Relaxed structures: CuCNS

The amount of Co in CuCNS was varied, by putting it in place of one Cu atom in cells of 32 and 16 atoms. In each cell the atoms and the lattice relaxed.

CuCNS (R3m), relaxed in SOGGA (VASP):
{"group": "R3m", "cell": {"a": 3.743, "c": 16.282}, "sites": [["C", "3a", 0, 0, 0.8127], ["Cu", "3a", 0, 0, 0.9992], ["N", "3a", 0, 0, 0.8849], ["S", "3a", 0, 0, 0.7109]]}

Co substituting for Cu in CuCNS (R3m), 12.5% Co, spin-polarized, relaxed in r2SCAN (VASP):
{"group": "R3m", "cell": {"a": 7.574, "c": 32.596}, "sites": [["C", "3a", 0, 0, 0.4108], ["C", "3a", 0, 0, 0.9053], ["C", "9b", 0.0093, 0.5047, 0.906], ["C", "9b", 0.1668, 0.3336, 0.7386], ["Co", "3a", 0, 0, 0.5049], ["Cu", "3a", 0, 0, 0.999], ["Cu", "9b", 0.0088, 0.5044, 0.9997], ["Cu", "9b", 0.1674, 0.3348, 0.8323], ["N", "3a", 0, 0, 0.4468], ["N", "3a", 0, 0, 0.9412], ["N", "9b", 0.013, 0.5065, 0.9419], ["N", "9b", 0.1671, 0.3342, 0.7745], ["S", "3a", 0, 0, 0.3599], ["S", "3a", 0, 0, 0.8546], ["S", "9b", 0.0008, 0.5004, 0.3546], ["S", "9b", 0.0009, 0.5005, 0.8551]]}

Co substituting for Cu in CuCNS (R3m), 12.5% Co, spin-polarized, relaxed in PBEsol (VASP):
{"group": "R3m", "cell": {"a": 7.499, "c": 32.471}, "sites": [["C", "3a", 0, 0, 0.4108], ["C", "3a", 0, 0, 0.9053], ["C", "9b", 0.0073, 0.5036, 0.9061], ["C", "9b", 0.1672, 0.3344, 0.7388], ["Co", "3a", 0, 0, 0.504], ["Cu", "3a", 0, 0, 0.9988], ["Cu", "9b", 0.0079, 0.504, 0.9997], ["Cu", "9b", 0.1681, 0.3362, 0.8324], ["N", "3a", 0, 0, 0.4471], ["N", "3a", 0, 0, 0.9414], ["N", "9b", 0.0108, 0.5054, 0.9423], ["N", "9b", 0.1676, 0.3352, 0.7749], ["S", "3a", 0, 0, 0.3595], ["S", "3a", 0, 0, 0.8542], ["S", "9b", 0.0006, 0.5003, 0.3544], ["S", "9b", 0.168, 0.3361, 0.1881]]}

Co substituting for Cu in CuCNS (R3m), 12.5% Co, spin-polarized, relaxed in SOGGA (VASP):
{"group": "R3m", "cell": {"a": 7.459, "c": 32.435}, "sites": [["C", "3a", 0, 0, 0.411], ["C", "3a", 0, 0, 0.9051], ["C", "9b", 0.0079, 0.5039, 0.9061], ["C", "9b", 0.1674, 0.3347, 0.7387], ["Co", "3a", 0, 0, 0.5041], ["Cu", "3a", 0, 0, 0.9986], ["Cu", "9b", 0.0083, 0.5042, 0.9997], ["Cu", "9b", 0.1683, 0.3365, 0.8323], ["N", "3a", 0, 0, 0.4474], ["N", "3a", 0, 0, 0.9414], ["N", "9b", 0.0115, 0.5057, 0.9424], ["N", "9b", 0.1678, 0.3357, 0.7749], ["S", "3a", 0, 0, 0.3597], ["S", "3a", 0, 0, 0.8541], ["S", "9b", 0.0006, 0.5003, 0.3543], ["S", "9b", 0.1681, 0.3361, 0.1881]]}

Co substituting for Cu in CuCNS (R3m), 25% Co, spin-polarized, relaxed in r2SCAN (VASP):
{"group": "R3m", "cell": {"a": 7.48, "c": 16.515}, "sites": [["C", "3a", 0, 0, 0.1915], ["C", "9b", 0.1686, 0.3372, 0.5187], ["Co", "3a", 0, 0, 0.0061], ["Cu", "9b", 0.171, 0.342, 0.3338], ["N", "3a", 0, 0, 0.1204], ["N", "9b", 0.1697, 0.3394, 0.4479], ["S", "3a", 0, 0, 0.2911], ["S", "9b", 0.1712, 0.3424, 0.6195]]}

Co substituting for Cu in CuCNS (R3m), 25% Co, spin-polarized, relaxed in PBEsol (VASP):
{"group": "R3m", "cell": {"a": 7.377, "c": 16.416}, "sites": [["C", "3a", 0, 0, 0.1893], ["C", "9b", 0.1689, 0.3378, 0.5194], ["Co", "3a", 0, 0, 0.0054], ["Cu", "9b", 0.1708, 0.3416, 0.3341], ["N", "3a", 0, 0, 0.1174], ["N", "9b", 0.1697, 0.3393, 0.4478], ["S", "3a", 0, 0, 0.2898], ["S", "9b", 0.1735, 0.3469, 0.6211]]}

Co substituting for Cu in CuCNS (R3m), 25% Co, spin-polarized, relaxed in SOGGA (VASP):
{"group": "R3m", "cell": {"a": 7.336, "c": 16.397}, "sites": [["C", "3a", 0, 0, 0.1893], ["C", "9b", 0.169, 0.338, 0.5194], ["Co", "3a", 0, 0, 0.0055], ["Cu", "9b", 0.1709, 0.3418, 0.3341], ["N", "3a", 0, 0, 0.1172], ["N", "9b", 0.1698, 0.3395, 0.4477], ["S", "3a", 0, 0, 0.2899], ["S", "9b", 0.1736, 0.3472, 0.6212]]}
